Relaxed structures: Mn2GeBr6

The Mn and Ge atoms of Mn2GeBr6 were arranged in different patterns on the sites that they share. All patterns used one cell of 18 atoms with 6 of these sites, and the atoms and the lattice relaxed.

Mn2GeBr6 (P-31m), P-31m order with 67% unlike pairs, spin-polarized, relaxed in r2SCAN+rVV10 (VASP):
{"group": "P-31m", "cell": {"a": 6.755, "c": 6.26}, "sites": [["Br", "6k", 0, 0.3458, 0.245], ["Ge", "1a", 0, 0, 0], ["Mn", "2c", "1/3", "2/3", 0]]}

Mn2GeBr6 (P-31m), P-31m order with 67% unlike pairs, spin-polarized, relaxed in rev-vdW-DF2 (VASP):
{"group": "P-31m", "cell": {"a": 6.764, "c": 6.229}, "sites": [["Br", "6k", 0, 0.3477, 0.2464], ["Ge", "1a", 0, 0, 0], ["Mn", "2c", "1/3", "2/3", 0]]}

Mn2GeBr6 (P-31c), spin-polarized, relaxed in rev-vdW-DF2 (VASP):
{"group": "P-31c", "cell": {"a": 6.764, "c": 12.432}, "sites": [["Br", "12i", 0.0149, 0.3336, 0.8734], ["Ge", "2c", "1/3", "2/3", 0.25], ["Mn", "2a", 0, 0, 0.25], ["Mn", "2d", "1/3", "2/3", 0.75]]}

Mn2GeBr6 (P-31m), P-31m order with 33% unlike pairs, spin-polarized, relaxed in r2SCAN+rVV10 (VASP):
{"group": "P-31m", "cell": {"a": 6.744, "c": 12.537}, "sites": [["Br", "6k", 0, 0.3205, 0.627], ["Br", "6k", 0, 0.3335, 0.119], ["Ge", "2d", "1/3", "2/3", 0.5], ["Mn", "1a", 0, 0, 0], ["Mn", "1b", 0, 0, 0.5], ["Mn", "2c", "1/3", "2/3", 0]]}

Mn2GeBr6 (P-31m), P-31m order with 33% unlike pairs, spin-polarized, relaxed in rev-vdW-DF2 (VASP):
{"group": "P-31m", "cell": {"a": 6.754, "c": 12.473}, "sites": [["Br", "6k", 0, 0.3186, 0.6284], ["Br", "6k", 0, 0.3336, 0.1192], ["Ge", "2d", "1/3", "2/3", 0.5], ["Mn", "1a", 0, 0, 0], ["Mn", "1b", 0, 0, 0.5], ["Mn", "2c", "1/3", "2/3", 0]]}
